Relaxed structures: MgYPd2

Films of MgYPd2 with (110) faces were cut to different thicknesses. Each has the bulk's composition, and bare surfaces. The in-plane lattice was held at the bulk's, and all atoms relaxed.

MgYPd2 (P4/mmm), relaxed in r2SCAN:
{"group": "P4/mmm", "cell": {"a": 3.383, "c": 6.531}, "sites": [["Mg", "1b", 0, 0, 0.5], ["Pd", "2h", 0.5, 0.5, 0.2743], ["Y", "1a", 0, 0, 0]]}

MgYPd2 (P4/mmm), relaxed in PBEsol:
{"group": "P4/mmm", "cell": {"a": 3.36, "c": 6.466}, "sites": [["Mg", "1b", 0, 0, 0.5], ["Pd", "2h", 0.5, 0.5, 0.2723], ["Y", "1a", 0, 0, 0]]}

MgYPd2 (P4/mmm), relaxed in r2SCAN+D3(BJ):
{"group": "P4/mmm", "cell": {"a": 3.356, "c": 6.498}, "sites": [["Mg", "1b", 0, 0, 0.5], ["Pd", "2h", 0.5, 0.5, 0.2748], ["Y", "1a", 0, 0, 0]]}

The (110) surface of MgYPd2 (P4/mmm), 4.8 Å film, relaxed in r2SCAN:
8
Lattice="6.5304 0 0 0 4.7842 0 0 0 15.3758" pbc="T T F"
Y 0 2.392 6.371
Mg 3.265 2.392 6.484
Pd 1.727 0 6.763
Pd 4.803 0 6.763
Pd 1.727 2.392 8.612
Pd 4.803 2.392 8.612
Mg 3.265 0 8.891
Y 0 0 9.005

The (110) surface of MgYPd2 (P4/mmm), 4.8 Å film, relaxed in PBEsol:
8
Lattice="6.4655 0 0 0 4.7519 0 0 0 15.3758" pbc="T T F"
Y 0 2.376 6.375
Mg 3.233 2.376 6.45
Pd 1.705 0 6.781
Pd 4.761 0 6.781
Pd 1.705 2.376 8.594
Pd 4.761 2.376 8.594
Mg 3.233 0 8.926
Y 0 0 9

The (110) surface of MgYPd2 (P4/mmm), 4.8 Å film, relaxed in r2SCAN+D3(BJ):
8
Lattice="6.4984 0 0 0 4.7457 0 0 0 15.3758" pbc="T T F"
Y 0 2.373 6.36
Mg 3.249 2.373 6.461
Pd 1.729 0 6.764
Pd 4.77 0 6.764
Pd 1.729 2.373 8.611
Pd 4.77 2.373 8.611
Mg 3.249 0 8.915
Y 0 0 9.016

The (110) surface of MgYPd2 (P4/mmm), 7.1 Å film, relaxed in r2SCAN:
12
Lattice="6.5304 0 0 0 4.7842 0 0 0 17.7515" pbc="T T F"
Y 0 2.392 6.315
Pd 1.785 0 6.672
Pd 4.746 0 6.672
Mg 3.265 2.392 6.66
Y 0 0 8.876
Mg 3.265 0 8.876
Pd 1.643 2.392 8.876
Pd 4.888 2.392 8.876
Pd 1.785 0 11.08
Pd 4.746 0 11.08
Mg 3.265 2.392 11.092
Y 0 2.392 11.436

The (110) surface of MgYPd2 (P4/mmm), 7.1 Å film, relaxed in PBEsol:
12
Lattice="6.4655 0 0 0 4.7519 0 0 0 17.7515" pbc="T T F"
Y 0 2.376 6.348
Mg 3.233 2.376 6.638
Pd 1.754 0 6.681
Pd 4.712 0 6.681
Y 0 0 8.876
Mg 3.233 0 8.876
Pd 1.626 2.376 8.876
Pd 4.839 2.376 8.876
Pd 1.754 0 11.07
Pd 4.712 0 11.07
Mg 3.233 2.376 11.113
Y 0 2.376 11.403

The (110) surface of MgYPd2 (P4/mmm), 7.1 Å film, relaxed in r2SCAN+D3(BJ):
12
Lattice="6.4984 0 0 0 4.7457 0 0 0 17.7515" pbc="T T F"
Y 0 2.373 6.305
Mg 3.249 2.373 6.649
Pd 1.777 0 6.674
Pd 4.722 0 6.674
Y 0 0 8.876
Mg 3.249 0 8.876
Pd 1.648 2.373 8.876
Pd 4.851 2.373 8.876
Pd 1.777 0 11.077
Pd 4.722 0 11.077
Mg 3.249 2.373 11.103
Y 0 2.373 11.446

The (110) surface of MgYPd2 (P4/mmm), 9.5 Å film, relaxed in r2SCAN:
16
Lattice="6.5304 0 0 0 4.7842 0 0 0 20.1273" pbc="T T F"
Y 0 2.392 6.307
Mg 3.265 2.392 6.521
Pd 1.822 0 6.73
Pd 4.708 0 6.73
Pd 1.726 2.392 8.777
Pd 4.805 2.392 8.777
Y 0 0 8.859
Mg 3.265 0 9.013
Mg 3.265 2.392 11.114
Y 0 2.392 11.268
Pd 1.726 0 11.351
Pd 4.805 0 11.351
Pd 1.822 2.392 13.397
Pd 4.708 2.392 13.397
Mg 3.265 0 13.606
Y 0 0 13.82

The (110) surface of MgYPd2 (P4/mmm), 9.5 Å film, relaxed in PBEsol:
16
Lattice="6.4655 0 0 0 4.7519 0 0 0 20.1273" pbc="T T F"
Y 0 2.376 6.349
Mg 3.233 2.376 6.494
Pd 1.792 0 6.756
Pd 4.673 0 6.756
Pd 1.706 2.376 8.762
Pd 4.759 2.376 8.762
Y 0 0 8.885
Mg 3.233 0 9.027
Mg 3.233 2.376 11.1
Y 0 2.376 11.242
Pd 1.706 0 11.365
Pd 4.759 0 11.365
Pd 1.792 2.376 13.372
Pd 4.673 2.376 13.372
Mg 3.233 0 13.633
Y 0 0 13.778

The (110) surface of MgYPd2 (P4/mmm), 9.5 Å film, relaxed in r2SCAN+D3(BJ):
16
Lattice="6.4984 0 0 0 4.7457 0 0 0 20.1273" pbc="T T F"
Y 0 2.373 6.304
Mg 3.249 2.373 6.523
Pd 1.812 0 6.739
Pd 4.686 0 6.739
Pd 1.724 2.373 8.786
Pd 4.775 2.373 8.786
Y 0 0 8.865
Mg 3.249 0 9.018
Mg 3.249 2.373 11.109
Pd 1.724 0 11.341
Pd 4.775 0 11.341
Y 0 2.373 11.262
Pd 1.812 2.373 13.389
Pd 4.686 2.373 13.389
Mg 3.249 0 13.605
Y 0 0 13.824
